Orthorhombic Cs2TaF4 from first principles

This crystal was derived from Cs2VF4 (I4/mmm) by replacing V by Ta.

Method
Our DFT code relaxed the cell in r2SCAN, with our DFT code's soft PAW datasets, plane waves to 500 eV, Gaussian smearing of 0.1 eV. A copy was also relaxed with PBEsol (our DFT code), the machine-learned potential PET-OMat-S and SCAN+rVV10 (VASP).

Computing times, on virtual CPUs of a shared AMD EPYC server
Method | k-points | One run
r2SCAN (our DFT code) | 5×5×5 | 41 s on 1 CPU
PBEsol (our DFT code) | 5×5×5 | 30 s on 1 CPU
r2SCAN+D3(BJ) (our DFT code) | 5×5×5 | 35 s on 1 CPU
SCAN+rVV10 (VASP) | 5×5×5 | not given
PET-OMat-S | n/a | under 1 s on 1 CPU
One run is the wall time to compute the 14-atom cell from scratch, at fixed geometry with those k-points, plus any analysis of its bands, orbitals and charges, which differs between methods.

To within 0.02 Å, the relaxed crystal has the higher symmetry I4/mmm. A machine-learned potential finds that this structure, once disturbed, distorts and gains at least 15 meV per atom. In a test of crystals so near a higher symmetry, about one in twenty had stopped over 1 meV per atom short of its minimum. SCAN+rVV10 is the meta-GGA SCAN with nonlocal correlation for dispersion forces. The density of states is a broadened average over interpolated bands, and can be 20% or more from the value at the Fermi level itself.

Structure
data_Cs2TaF4
_symmetry_space_group_name_H-M 'Fmmm'
_symmetry_Int_Tables_number 69
_cell_length_a 6.104
_cell_length_b 6.108
_cell_length_c 14.958
_cell_angle_alpha 90
_cell_angle_beta 90
_cell_angle_gamma 90
loop_
_atom_site_label
_atom_site_fract_x
_atom_site_fract_y
_atom_site_fract_z
F1 0.25 0.25 0
F2 0 0 0.1456
Ta1 0 0 0
Cs1 0 0 0.3518

Properties
Formation energy (eV/atom): r2SCAN gives −2.287, PBEsol gives −2.100, SCAN+rVV10 gives −2.302
Volume per atom (Å³): r2SCAN gives 19.92, PBEsol gives 19.58, PET-OMat-S gives 21.66, SCAN+rVV10 gives 19.41
Density of states within 0.4 eV of E_F (states/eV per atom): r2SCAN gives 0.77, PBEsol gives 0.76, SCAN+rVV10 gives 0.74

It has no band gap in r2SCAN, and the states at the Fermi level are mainly Ta d. The hybrid HSE06 in our DFT code has no result, as it relaxes the crystal to another structure. The hybrid HSE12 in our DFT code has no result, as it relaxes the crystal to another structure.

Stability
At 0 K, r2SCAN finds it unstable, with imaginary vibration at the zone centre (down to 89i cm⁻¹).